Computed properties of C12H14Cl2P2O8 (P-1)

This crystal was derived from C12H14Cl2N2O8 (P-1) by replacing N by P.

Method
We optimised the atoms and lattice with plane-wave r2SCAN+D3(BJ) in our DFT code, keeping the symmetry. We then ran the hybrid HSE06+D3(BJ) (our DFT code) on the result.

Computing times, on virtual CPUs of a shared AMD EPYC server
Method | k-points | One run
r2SCAN+D3(BJ) (our DFT code) | 4×3×2 | 77 s on 1 CPU
r2SCAN+D3(BJ) (VASP) | 4×3×2 | not given
mBJ (VASP) | 4×3×2 | not given
mTASK (VASP) | 4×3×2 | not given
DD-r2SCANH (VASP) | 2×2×1 | not given
HSE06+D3(BJ) (our DFT code) | 3×3×2 | 75 s on 4 CPUs
HSE06+BSE (VASP) | 4×4×3 | not given
One run is the wall time to compute the 38-atom cell from scratch, at fixed geometry with those k-points, plus any analysis of its bands, orbitals and charges, which differs between methods. One run of DD-r2SCANH (VASP) leaves out the run for its permittivity. Semilocal runs correct the energies, forces and stresses of HSE06+D3(BJ) (our DFT code) for a coarse k-mesh, and a single run's time leaves them out. The time of a method with +BSE in its name includes its semilocal bands and screening, but not the run whose gap it borrows.

An atom moved by 0.8 Å as the cell relaxed, so its bonds may not be those that it was built with. The formation energy's elemental references include diamond-cubic C and orthorhombic P. The HSE06+D3(BJ) k-mesh is coarse, which can put its gap about 0.05 eV off.

Structure
data_C12H14Cl2P2O8
_symmetry_space_group_name_H-M 'P-1'
_symmetry_Int_Tables_number 2
_cell_length_a 5.825
_cell_length_b 7.002
_cell_length_c 10.384
_cell_angle_alpha 91.66
_cell_angle_beta 100.56
_cell_angle_gamma 104.23
loop_
_atom_site_label
_atom_site_fract_x
_atom_site_fract_y
_atom_site_fract_z
H1 0.3198 0.1066 0.6369
H2 0.2594 0.6506 0.5288
H3 0.0637 0.2004 0.4526
H4 0.2685 0.6179 0.027
H5 0.9758 0.2878 0.0444
H6 0.3441 0.5502 0.3155
H7 0.2879 0.1633 0.8666
C1 0.1839 0.1788 0.6566
C2 0.1515 0.6807 0.439
C3 0.0344 0.2308 0.5502
C4 0.0768 0.6058 0.0217
C5 0.2052 0.6265 0.3205
C6 0.1702 0.2104 0.7876
P1 0.046 0.684 0.1817
O1 0.7322 0.2292 0.2367
O2 0.4183 0.3482 0.1153
O3 0.3627 0.1898 0.3101
O4 0.3777 0.0042 0.1183
Cl1 0.4732 0.1931 0.1959

Stability
At 0 K, rVV10 in our DFT code finds no imaginary vibration at the zone centre.

Properties
Property | r2SCAN+D3(BJ) | HSE06+D3(BJ)
Band gap (eV) | 3.44 | 4.18
Formation energy (eV/atom) | −0.076 | n/a
Volume per atom (Å³) | 10.59 | n/a

In r2SCAN+D3(BJ) the gap is indirect; the valence edge is mainly C p and O p; the conduction edge is mainly C p and P p. The hybrid DD-r2SCANH in the program VASP disagrees on the band gap, giving 5.82 eV. The machine-learned potential SevenNet-l3i5+D3(BJ) has no result, as it relaxes the crystal to another structure. Excitons were added by the Bethe-Salpeter equation (HSE06+BSE, in VASP), on PBEsol bands moved rigidly to the gap of HSE06+D3(BJ). In tests, such excitons' binding energies lay up to 35% above those of published calculations. The ions are held still. In a polar crystal their screening weakens the real binding, at times severalfold if it is well under 1 eV. The equation's k-mesh and limited bands can put its refractive index 5% off, or 10% near the absorption edge. HSE06's gap is often 1 to 3 eV too narrow in a wide-gap crystal, and about 1 eV in a thin film, which puts the excitons too low by as much, and an index up to 15% too high. In HSE06+BSE, the lowest direct exciton's binding energy is 1.21 eV, the lowest bright exciton's energy is 3.36 eV and the mean refractive index at 589 nm is 1.90. The binding energy counts from the smallest direct gap, and that exciton is dark or weak.